Relaxed structures: Ni3N

One point defect at a time was put into Ni3N: Ni vacancy; N interstitial. The perfect cell has 24 atoms. Its lattice was held, and the atoms relaxed.

Ni3N (P6322), relaxed in PBE (Quantum ESPRESSO):
{"group": "P6_322", "cell": {"a": 4.614, "c": 4.301}, "sites": [["N", "2c", "1/3", "2/3", 0.25], ["Ni", "6g", 0, 0.3303, 0]]}

A neutral N interstitial in Ni3N (P6322), 24-atom cell, relaxed in PBE (Quantum ESPRESSO):
{"group": "R32", "cell": {"a": 7.992, "c": 12.904}, "sites": [["N", "3a", 0, 0, 0], ["N", "3b", 0, 0, 0.5], ["N", "6c", 0, 0, 0.3126], ["N", "9e", 0, 0.6618, 0.5], ["Ni", "18f", 0.1023, 0.5436, 0.9103], ["Ni", "18f", 0.1083, 0.889, 0.5908], ["Ni", "18f", 0.1091, 0.5547, 0.5854]]}
